Crystal record: BaPt2As (I-42d)

The starting structure is a calculated one from the Alexandria database (agm002791801).

r2SCAN: meta-GGA DFT (our DFT code), gave the structure
HSE06: hybrid DFT (our DFT code), relaxed for itself
PBEsol: plane-wave DFT (our DFT code), relaxed for itself
PET-OMat-S: machine-learned potential, relaxed for itself

Computing times, on virtual CPUs of a shared Intel Xeon server
Method | k-points | One run
r2SCAN (our DFT code) | 7×7×7 | 4 min on 1 CPU
r2SCAN (VASP) | 7×7×7 | not given
PBEsol (our DFT code) | 7×7×7 | 2 min on 1 CPU
r2SCAN+SOC (our DFT code) | 7×7×7 | 4.5 min on 4 CPUs
HSEsol+SOC (our DFT code) | 6×6×6 | 14 min on 16 CPUs
HSE06 (our DFT code) | 6×6×6 | 2.9 min on 8 CPUs
PET-OMat-S | n/a | under 1 s on 1 CPU
One run is the wall time to compute the 8-atom cell from scratch, at fixed geometry with those k-points, plus any analysis of its bands, orbitals and charges, which differs between methods.

HSE06 tends to make a metal's bands too wide and its moments too large, so a GGA is often nearer to measurement. The density of states is a broadened average over interpolated bands, and can be 20% or more from the value at the Fermi level itself.

data_BaPt2As
_symmetry_space_group_name_H-M 'I-42d'
_symmetry_Int_Tables_number 122
_cell_length_a 5.23
_cell_length_b 5.23
_cell_length_c 16.17
_cell_angle_alpha 90
_cell_angle_beta 90
_cell_angle_gamma 90
loop_
_atom_site_label
_atom_site_fract_x
_atom_site_fract_y
_atom_site_fract_z
As1 0 0 0.5
Ba1 0 0 0
Pt1 0.483 0.25 0.125

Property | r2SCAN | HSE06 | PBEsol | PET-OMat-S
Formation energy (eV/atom) | −0.903 | −0.951 | −0.706 | −0.760
Volume per atom (Å³) | 27.64 | 27.69 | 27.04 | 28.58
Density of states at E_F (states/eV per atom) | 0.28 | 0.21 | 0.33 | n/a

It has no band gap in r2SCAN. It has none in HSEsol+SOC or HSE06 either.

At 0 K, PET-OMat-S finds a vibration that is very soft or unstable.